Crystal record: ThFe2H2 (P6/mmm)

ThFe2H2 was derived from ThNi2H2 (P6/mmm) by replacing Ni by Cu, then replacing Cu by Fe.

Structure relaxed by r2SCAN in our DFT code. Relaxed separately: PBEsol (our DFT code) and the machine-learned potential PET-OMat-S.

Computing times, on virtual CPUs of a shared Intel Xeon (Granite Rapids) server
Method | k-points | One run
r2SCAN (our DFT code) | 11×11×10 | 1.9 min on 1 CPU
r2SCAN (VASP) | 11×11×10 | not given
PBEsol (our DFT code) | 11×11×10 | 93 s on 1 CPU
r2SCAN+rVV10 (our DFT code) | 11×11×10 | 1.7 min on 1 CPU
PET-OMat-S | n/a | under 1 s on 1 CPU
One run is the wall time to compute the 5-atom cell from scratch, at fixed geometry with those k-points, plus any analysis of its bands, orbitals and charges, which differs between methods.

A machine-learned potential finds that this structure, once disturbed, distorts and gains at least 25 meV per atom. r2SCAN tends to overstate a metal's moments. Bulk ThFe2H2 was computed with parallel spins. At its relaxed geometry under PBEsol, the lower of two antiparallel starts ends within 15 meV per magnetic atom, so the true order is left open. That test may not hold for r2SCAN, which finds much larger moments.

The crystal is hexagonal (P6/mmm). Its primitive cell in JSON:
{"lattice_angstrom": [[4.2654, 0.0, 0.0], [-2.1327, 3.694, 0.0], [0.0, 0.0, 3.8625]], "species": ["H", "H", "Fe", "Fe", "Th"], "fractional": [[0.3333, 0.6667, 0.0], [0.6667, 0.3333, 0.0], [0.6667, 0.3333, 0.5], [0.3333, 0.6667, 0.5], [0.0, 0.0, 0.0]]}

At 0 K, PET-OMat-S finds it unstable, with imaginary vibration in a supercell of 40 atoms (down to 522i cm⁻¹).

Property | Method and value
Formation energy (eV/atom) | r2SCAN gives −0.076, PBEsol gives −0.186, PET-OMat-S gives −0.135
Spin moment per atom (μB) | r2SCAN gives 0.89, PBEsol gives 0.47
Volume per atom (Å³) | r2SCAN gives 12.17, PBEsol gives 11.10, PET-OMat-S gives 11.61
Bulk modulus (GPa) | PBEsol gives 144, PET-OMat-S gives 109

It has no band gap in r2SCAN.